Monoclinic YNbO4 from first principles

The starting structure is that of ZrO2 (P2_1/c), with Zr replaced by equal parts of Y and Nb in one ordered arrangement.

How was it computed?
We optimised the atoms and lattice with plane-wave PBE in Quantum ESPRESSO, keeping the symmetry. We then ran the hybrid HSE06 (VASP) and SCAN (VASP) on the result. For comparison we relaxed it with the machine-learned potential MACE-MPA-0.

Computing times, on virtual CPUs of a shared server
Method | k-points | One run
PBE (Quantum ESPRESSO) | 5×4×5 | 2.7 min on 6 CPUs
SCAN (VASP) | 5×4×5 | not given
HSE06 (VASP) | 3×3×3 | not given
MACE-MPA-0 | n/a | under 1 s on 1 CPU
One run is the wall time to compute the 12-atom cell from scratch, at fixed geometry with those k-points, plus any analysis of its bands, orbitals and charges, which differs between methods.

In PBE, the conduction edge lies off the points of symmetry and was only roughly located, which at times puts the electron mass 10% or more off.

Where are the atoms?
Monoclinic, P2/c (No. 13), with a = 5.134 Å, b = 5.485 Å, c = 5.341 Å, β = 95.9°
O 4g (0.252, 0.082, 0.097), 4g (0.265, 0.439, 0.483)
Y 2e (0, 0.240, 3/4)
Nb 2f (1/2, 0.299, 1/4)

Y has 8 O at 2.32 to 2.48 Å; Nb has 6 O at 1.87 to 2.28 Å.

What does the calculation predict?
Property | Method and value
Band gap (eV) | PBE gives 3.41, HSE06 gives 4.86, SCAN gives 3.77
Formation energy (eV/atom) | PBE gives −3.148, MACE-MPA-0 gives −3.266
Volume per atom (Å³) | PBE gives 12.47, MACE-MPA-0 gives 12.73
Bulk modulus (GPa) | MACE-MPA-0 gives 143
Harmonic-mean electron mass (m_e) | PBE gives 1.936, SCAN gives 2.027
Harmonic-mean hole mass (m_e) | PBE gives 1.79, SCAN gives 1.77

In PBE the gap is indirect; the valence edge is mainly O p; the conduction edge is mainly Nb d.

What has been measured?
A sample of this composition has been made, with a cell that fits C2/c (quoted by Mindat.org (n.d.)).

What is known of its stability?
At 0 K, MACE-MPA-0 finds no imaginary vibration in a supercell of 48 atoms.